Relaxed structures: CoAl

In CoAl, one Co atom in 16 was replaced by Mn, Pd or Ir. All runs used one cell of 32 atoms, in which the atoms and the lattice relaxed.

Mn substituting for Co in CoAl (Pm-3m), 1 in 16, relaxed in PBE (VASP):
{"group": "Fm-3m", "cell": {"a": 11.42}, "sites": [["Al", "32f", 0.1244, 0.1244, 0.1244], ["Al", "32f", 0.1249, 0.1249, 0.3751], ["Co", "4b", 0, 0, 0.5], ["Co", "8c", 0.25, 0.25, 0.25], ["Co", "24d", 0, 0.25, 0.25], ["Co", "24e", 0, 0, 0.252], ["Mn", "4a", 0, 0, 0]]}

Pd substituting for Co in CoAl (Pm-3m), 1 in 16, spin-polarized, relaxed in PBE (VASP):
{"group": "Fm-3m", "cell": {"a": 11.471}, "sites": [["Al", "32f", 0.1244, 0.1244, 0.1244], ["Al", "32f", 0.1284, 0.1284, 0.3716], ["Co", "4a", 0, 0, 0], ["Co", "8c", 0.25, 0.25, 0.25], ["Co", "24d", 0, 0.25, 0.25], ["Co", "24e", 0, 0, 0.2499], ["Pd", "4b", 0, 0, 0.5]]}

Ir substituting for Co in CoAl (Pm-3m), 1 in 16, relaxed in PBE (VASP):
{"group": "Fm-3m", "cell": {"a": 11.459}, "sites": [["Al", "32f", 0.1247, 0.1247, 0.1247], ["Al", "32f", 0.1275, 0.1275, 0.3725], ["Co", "4a", 0, 0, 0], ["Co", "8c", 0.25, 0.25, 0.25], ["Co", "24d", 0, 0.25, 0.25], ["Co", "24e", 0, 0, 0.2493], ["Ir", "4b", 0, 0, 0.5]]}

Ir substituting for Co in CoAl (Pm-3m), 1 in 16, relaxed in SCAN (VASP):
{"group": "Fm-3m", "cell": {"a": 11.295}, "sites": [["Al", "32f", 0.1247, 0.1247, 0.3753], ["Al", "32f", 0.1271, 0.1271, 0.1271], ["Co", "4b", 0, 0, 0.5], ["Co", "8c", 0.25, 0.25, 0.25], ["Co", "24d", 0, 0.25, 0.25], ["Co", "24e", 0, 0, 0.2507], ["Ir", "4a", 0, 0, 0]]}
